Relaxed structures: Hf2ZrSnS8

Sheets with different numbers of layers were taken from layered Hf2ZrSnS8, stacked as in the bulk. Each sheet stands free in vacuum, and its atoms and in-plane lattice relaxed.

Hf2ZrSnS8 (Pm), relaxed in rev-vdW-DF2 (VASP):
{"group": "Pm", "cell": {"a": 8.585, "b": 3.637, "c": 8.675, "beta": 94.55}, "sites": [["Hf", "1a", 0.4964, 0, 0.4882], ["Hf", "1b", 0.7492, 0.5, 0.2504], ["S", "1a", 0.0387, 0, 0.7128], ["S", "1a", 0.4609, 0, 0.7841], ["S", "1a", 0.5434, 0, 0.2049], ["S", "1a", 0.9548, 0, 0.2985], ["S", "1b", 0.2131, 0.5, 0.0475], ["S", "1b", 0.2909, 0.5, 0.4503], ["S", "1b", 0.7031, 0.5, 0.5369], ["S", "1b", 0.7949, 0.5, 0.965], ["Sn", "1b", 0.2493, 0.5, 0.7473], ["Zr", "1a", 0.0054, 0, 0.0141]]}

A sheet of Hf2ZrSnS8 (Pm), 1 layer, relaxed in r2SCAN+D3(BJ) (VASP):
12
Lattice="3.6422 0 0 0 12.6813 0 0 0 16.0408" pbc="T T F"
S 0 4.159 6.533
S 1.821 7.375 6.458
S 0 10.61 6.606
S 1.821 1.034 6.691
Hf 0 6.306 7.853
Hf 1.821 3.181 8.014
Sn 1.821 9.495 7.988
Zr 0 0.038 8.211
S 1.821 5.335 9.344
S 0 8.396 9.396
S 0 2.224 9.51
S 1.821 11.595 9.583

A sheet of Hf2ZrSnS8 (Pm), 1 layer, relaxed in rev-vdW-DF2 (VASP):
12
Lattice="3.6386 0 0 0 12.6697 0 0 0 16.0408" pbc="T T F"
S 1.819 7.367 6.402
S 0 4.125 6.497
S 0 10.645 6.611
S 1.819 1.007 6.719
Hf 0 6.288 7.795
Hf 1.819 3.175 8.008
Sn 1.819 9.487 7.984
Zr 0 0.052 8.279
S 1.819 5.344 9.32
S 0 8.354 9.393
S 0 2.253 9.539
S 1.819 11.588 9.639

A sheet of Hf2ZrSnS8 (Pm), 2 layers, relaxed in r2SCAN+D3(BJ) (VASP):
24
Lattice="3.6405 0 0 0 12.6762 0 0 0 21.8954" pbc="T T F"
S 0 4.187 6.506
S 1.82 7.361 6.46
S 0 10.584 6.548
S 1.82 1.057 6.604
Hf 0 6.306 7.87
Hf 1.82 3.184 7.969
Sn 1.82 9.491 7.952
Zr 0 0.044 8.108
S 1.82 5.314 9.345
S 0 2.205 9.441
S 0 8.412 9.383
S 1.82 11.613 9.497
S 1.82 1.079 12.397
S 0 4.306 12.48
S 1.82 7.454 12.541
S 0 10.569 12.455
Hf 0 0.02 13.801
Sn 1.82 3.216 13.89
Hf 1.82 9.576 13.916
Zr 0 6.435 14.042
S 0 2.132 15.311
S 1.82 11.712 15.28
S 1.82 5.329 15.438
S 0 8.591 15.392

A sheet of Hf2ZrSnS8 (Pm), 2 layers, relaxed in rev-vdW-DF2 (VASP):
24
Lattice="3.6387 0 0 0 12.6746 0 0 0 21.8954" pbc="T T F"
S 0 4.168 6.502
S 1.819 7.346 6.452
S 1.819 1.044 6.627
S 0 10.605 6.564
Hf 0 6.29 7.868
Hf 1.819 3.178 7.987
Sn 1.819 9.487 7.976
Zr 0 0.055 8.158
S 1.819 5.312 9.372
S 0 8.385 9.424
S 0 2.218 9.486
S 1.819 11.627 9.553
S 1.819 1.066 12.336
S 0 4.343 12.44
S 0 10.551 12.407
S 1.819 7.444 12.523
Hf 0 0.01 13.752
Sn 1.819 3.221 13.856
Hf 1.819 9.574 13.892
Zr 0 6.45 14.057
S 0 2.116 15.293
S 1.819 11.718 15.257
S 1.819 5.343 15.448
S 0 8.608 15.395
